Relaxed structures: MgCdS2

Films of MgCdS2 with (11-20) faces were cut to different thicknesses. Each has the bulk's composition, and bare surfaces. The in-plane lattice was held at the bulk's, and all atoms relaxed.

MgCdS2 (P3m1), relaxed in r2SCAN+rVV10:
{"group": "P3m1", "cell": {"a": 4.077, "c": 6.605}, "sites": [["Cd", "1b", "1/3", "2/3", 0.5032], ["Mg", "1a", 0, 0, 0.9966], ["S", "1a", 0, 0, 0.3669], ["S", "1b", "1/3", "2/3", 0.8873]]}

The (11-20) surface of MgCdS2 (P3m1), 6.1 Å film, relaxed in r2SCAN+rVV10:
12
Lattice="6.6047 0 0 0 7.062 0 0 0 17.0748" pbc="T T F"
S 4.2 6.04 6.324
S 0.782 3.403 6.452
Cd 3.147 3.885 6.82
Mg 6.472 5.563 6.807
Mg 0.138 2.303 8.537
S 4.26 2.399 8.537
S 0.842 6.974 8.537
Cd 3.457 7.038 8.537
Cd 3.147 3.885 10.254
Mg 6.472 5.563 10.268
S 0.782 3.403 10.623
S 4.2 6.04 10.751

The (11-20) surface of MgCdS2 (P3m1), 8.1 Å film, relaxed in r2SCAN:
16
Lattice="6.6274 0 0 0 7.0892 0 0 0 19.1122" pbc="T T F"
S 4.21 6.017 6.256
S 0.784 3.458 6.455
Cd 3.138 3.915 6.934
Mg 6.443 5.571 6.919
Cd 3.393 0.014 8.359
Mg 0.098 2.312 8.459
S 4.254 2.396 8.598
S 0.821 7.035 8.571
S 0.821 3.491 10.541
S 4.254 5.941 10.514
Mg 0.098 5.857 10.653
Cd 3.393 3.558 10.753
Cd 3.138 0.371 12.178
Mg 6.443 2.027 12.193
S 0.784 7.003 12.657
S 4.21 2.473 12.856

The (11-20) surface of MgCdS2 (P3m1), 8.1 Å film, relaxed in PBEsol:
16
Lattice="6.5737 0 0 0 7.0577 0 0 0 19.1122" pbc="T T F"
S 4.158 5.999 6.275
S 0.782 3.43 6.432
Cd 3.1 3.915 6.969
Mg 6.383 5.528 6.959
Cd 3.376 0.015 8.375
Mg 0.112 2.303 8.448
S 4.215 2.389 8.6
S 0.829 7.004 8.589
S 0.829 3.475 10.523
S 4.215 5.918 10.512
Cd 3.376 3.544 10.737
Mg 0.112 5.832 10.664
Cd 3.1 0.386 12.143
Mg 6.383 1.999 12.153
S 0.782 6.959 12.68
S 4.158 2.47 12.837

The (11-20) surface of MgCdS2 (P3m1), 8.1 Å film, relaxed in r2SCAN+rVV10:
16
Lattice="6.6047 0 0 0 7.062 0 0 0 19.1122" pbc="T T F"
S 4.19 6.004 6.251
S 0.781 3.436 6.454
Cd 3.127 3.906 6.95
Mg 6.42 5.549 6.916
Cd 3.382 0.015 8.359
Mg 0.102 2.3 8.461
S 4.242 2.39 8.607
S 0.82 7.002 8.574
S 0.82 3.471 10.539
S 4.242 5.921 10.505
Mg 0.102 5.831 10.651
Cd 3.382 3.546 10.754
Cd 3.127 0.375 12.162
Mg 6.42 2.018 12.196
S 0.781 6.967 12.658
S 4.19 2.473 12.861

The (11-20) surface of MgCdS2 (P3m1), 10.2 Å film, relaxed in r2SCAN:
20
Lattice="6.6274 0 0 0 7.0892 0 0 0 21.1496" pbc="T T F"
S 4.189 6.043 6.277
S 0.753 3.456 6.468
Cd 3.114 3.924 6.862
Mg 6.428 5.581 6.897
Cd 3.392 7.079 8.428
Mg 0.091 2.326 8.502
S 4.249 2.383 8.496
S 0.814 7.048 8.544
S 0.803 3.505 10.575
Cd 3.364 3.532 10.575
Mg 0.08 5.875 10.575
S 4.237 5.931 10.575
Mg 0.091 2.326 12.648
S 0.814 7.048 12.606
S 4.249 2.383 12.654
Cd 3.392 7.079 12.722
Cd 3.114 3.924 14.287
Mg 6.428 5.581 14.252
S 0.753 3.456 14.682
S 4.189 6.043 14.873

The (11-20) surface of MgCdS2 (P3m1), 10.2 Å film, relaxed in PBEsol:
20
Lattice="6.5737 0 0 0 7.0577 0 0 0 21.1496" pbc="T T F"
S 4.134 6.023 6.297
S 0.747 3.42 6.456
Cd 3.072 3.923 6.91
Mg 6.365 5.535 6.93
Cd 3.375 7.051 8.444
Mg 0.103 2.318 8.508
S 4.207 2.376 8.508
S 0.823 7.017 8.549
S 0.81 3.492 10.575
Cd 3.349 3.523 10.575
Mg 0.094 5.854 10.575
S 4.198 5.909 10.575
Mg 0.103 2.318 12.642
S 4.207 2.376 12.641
S 0.823 7.017 12.601
Cd 3.375 7.051 12.706
Cd 3.072 3.923 14.24
Mg 6.365 5.535 14.22
S 0.747 3.42 14.693
S 4.134 6.023 14.853

The (11-20) surface of MgCdS2 (P3m1), 10.2 Å film, relaxed in r2SCAN+rVV10:
20
Lattice="6.6047 0 0 0 7.062 0 0 0 21.1496" pbc="T T F"
S 4.169 6.032 6.278
S 0.749 3.434 6.469
Cd 3.102 3.915 6.878
Mg 6.404 5.559 6.896
Cd 3.381 7.052 8.435
Mg 0.095 2.315 8.506
S 4.237 2.375 8.503
S 0.812 7.016 8.549
S 0.801 3.487 10.575
Cd 3.353 3.518 10.575
Mg 0.081 5.849 10.575
S 4.222 5.91 10.575
Mg 0.095 2.315 12.644
S 4.237 2.375 12.647
S 0.812 7.016 12.601
Cd 3.381 7.052 12.714
Cd 3.102 3.915 14.272
Mg 6.404 5.559 14.254
S 0.749 3.434 14.681
S 4.169 6.032 14.871

The (11-20) surface of MgCdS2 (P3m1), 12.2 Å film, relaxed in r2SCAN:
24
Lattice="6.6274 0 0 0 7.0892 0 0 0 23.187" pbc="T T F"
S 4.184 6.035 6.244
S 0.748 3.464 6.474
Cd 3.109 3.928 6.885
Mg 6.413 5.583 6.913
Cd 3.366 0.01 8.366
Mg 0.076 2.326 8.495
S 4.235 2.388 8.526
S 0.799 7.051 8.562
S 4.238 5.911 10.487
S 0.802 3.52 10.558
Cd 3.36 3.525 10.636
Mg 0.071 5.882 10.613
Mg 0.071 2.337 12.574
S 0.802 7.065 12.629
Cd 3.36 7.07 12.551
S 4.238 2.366 12.7
S 0.799 3.507 14.625
Mg 0.076 5.871 14.692
S 4.235 5.932 14.661
Cd 3.366 3.554 14.821
Cd 3.109 0.384 16.302
Mg 6.413 2.039 16.274
S 0.748 7.009 16.713
S 4.184 2.491 16.943

The (11-20) surface of MgCdS2 (P3m1), 12.2 Å film, relaxed in PBEsol:
24
Lattice="6.5737 0 0 0 7.0577 0 0 0 23.187" pbc="T T F"
S 4.127 6.013 6.273
S 0.74 3.429 6.46
Cd 3.066 3.925 6.934
Mg 6.348 5.536 6.956
Cd 3.347 0.01 8.392
Mg 0.086 2.315 8.497
S 4.191 2.379 8.542
S 0.805 7.018 8.578
S 0.811 3.509 10.548
S 4.198 5.89 10.498
Cd 3.344 3.517 10.637
Mg 0.083 5.861 10.627
Cd 3.344 7.046 12.55
Mg 0.083 2.333 12.56
S 0.811 7.038 12.639
S 4.198 2.361 12.689
S 0.805 3.489 14.609
S 4.191 5.908 14.645
Mg 0.086 5.844 14.69
Cd 3.347 3.539 14.795
Mg 6.348 2.007 16.231
Cd 3.066 0.396 16.253
S 0.74 6.958 16.727
S 4.127 2.484 16.914

The (11-20) surface of MgCdS2 (P3m1), 12.2 Å film, relaxed in r2SCAN+rVV10:
24
Lattice="6.6047 0 0 0 7.062 0 0 0 23.187" pbc="T T F"
S 4.163 6.023 6.247
S 0.744 3.443 6.478
Cd 3.098 3.92 6.908
Mg 6.389 5.562 6.915
Cd 3.355 0.011 8.374
Mg 0.078 2.315 8.502
S 4.222 2.381 8.542
S 0.797 7.02 8.57
S 4.224 5.888 10.486
S 0.801 3.503 10.56
Cd 3.348 3.512 10.646
Mg 0.073 5.857 10.616
Cd 3.348 7.043 12.541
Mg 0.073 2.326 12.571
S 0.801 7.034 12.627
S 4.224 2.357 12.701
S 0.797 3.489 14.617
S 4.222 5.912 14.645
Mg 0.078 5.846 14.685
Cd 3.355 3.542 14.813
Cd 3.098 0.389 16.279
Mg 6.389 2.031 16.272
S 0.744 6.974 16.709
S 4.163 2.492 16.94
